Computed properties of Pt5SnSb (P4/mmm)

The starting structure is a calculated one from the Alexandria database (agm002243547).

Method
The geometry is from r2SCAN (500 eV cutoff) under symmetry constraints. Values from the hybrid HSE06, PBEsol and the machine-learned potential PET-OMat-S follow a separate relaxation.

Computing times, on virtual CPUs of a shared AMD EPYC server
Method | k-points | One run
r2SCAN | 9×9×5 | 38 s on 1 CPU
PBEsol | 9×9×5 | 27 s on 1 CPU
r2SCAN+SOC | 9×9×5 | 52 s on 2 CPUs
HSE06 | 7×7×4 | 41 s on 4 CPUs
PET-OMat-S | n/a | under 1 s on 1 CPU
One run is the wall time to compute the 7-atom cell from scratch, at fixed geometry with those k-points, plus any analysis of its bands, orbitals and charges, which differs between methods.

HSE06 tends to make a metal's bands too wide and its moments too large, so a GGA is often nearer to measurement. The density of states is a broadened average over interpolated bands, and can be 20% or more from the value at the Fermi level itself.

Structure
{"space_group": "P4/mmm (No. 123)", "abc_angstrom": [4.005, 4.005, 7.68], "angles": [90, 90, 90], "sites": [["Sn", "1c", 0.5, 0.5, 0], ["Sb", "1b", 0, 0, 0.5], ["Pt", "1a", 0, 0, 0], ["Pt", "4i", 0, 0.5, 0.2648]]}

Stability
At 0 K, HSE06 finds no imaginary vibration at the zone centre.

Properties
Property | Method and value
Formation energy (eV/atom) | r2SCAN gives −0.340, HSE06 gives −0.493, PBEsol gives −0.314, PET-OMat-S gives −0.332
Volume per atom (Å³) | r2SCAN gives 17.60, HSE06 gives 17.42, PBEsol gives 17.35, PET-OMat-S gives 18.02
Bulk modulus (GPa) | HSE06 gives 200, PBEsol gives 201, PET-OMat-S gives 171
Density of states at E_F (states/eV per atom) | r2SCAN gives 0.40, HSE06 gives 0.31, PBEsol gives 0.43
Highest phonon at Γ (cm⁻¹) | HSE06 gives 210, PBEsol gives 204, PET-OMat-S gives 193

It has no band gap in r2SCAN. It has none in HSE06 either.